Crystal record: NaLi2CuO2 (I4mm)

NaLi2CuO2 was derived from KLi2CuO2 (I4mm; itself made from KNa2CuO2 by substitution) by replacing K by Na.

How was it computed?
VASP relaxed the cell in PBEsol, with PBE PAW potentials (Li_sv, O, Na_pv, Cu), a 520 eV cutoff, Gaussian smearing of 0.1 eV. A copy was also relaxed with the machine-learned potential MACE-MPA-0.

Computing times, on virtual CPUs of a shared server
Method | k-points | One run
PBEsol (VASP) | 10×10×10 | 91 s on 1 CPU
MACE-MPA-0 | n/a | under 1 s on 1 CPU
One run is the wall time to compute the 6-atom cell from scratch, at fixed geometry with those k-points, plus any analysis of its bands, orbitals and charges, which differs between methods.

A machine-learned potential finds that this structure, once disturbed, distorts and gains at least 5 meV per atom.

What does the calculation predict?
Band gap (eV): PBEsol gives 2.36
Formation energy (eV/atom): PBEsol gives −1.396, MACE-MPA-0 gives −1.457
Volume per atom (Å³): PBEsol gives 11.58, MACE-MPA-0 gives 12.11
Bulk modulus (GPa): MACE-MPA-0 gives 60
Harmonic-mean electron mass (m_e): PBEsol gives 1.197

In PBEsol the gap is indirect; the valence edge is mainly Cu d and O p.

What is known of its stability?
At 0 K, MACE-MPA-0 finds it unstable, with imaginary vibration in a supercell of 48 atoms (down to 128i cm⁻¹).

Where are the atoms?
The crystal is tetragonal (I4mm). Its primitive cell in POSCAR format:
NaLi2CuO2
1.0
0 -3.616 0
-3.616 0 0
1.808 -1.808 -5.3122
Li O Na Cu
2 2 1 1
Direct
0.7699 0.7301 0.4602
0.2699 0.2301 0.4602
0.1604 0.8396 0.6792
0.8213 0.1787 0.3574
0.594 0.406 0.812
0.9895 0.0105 0.0211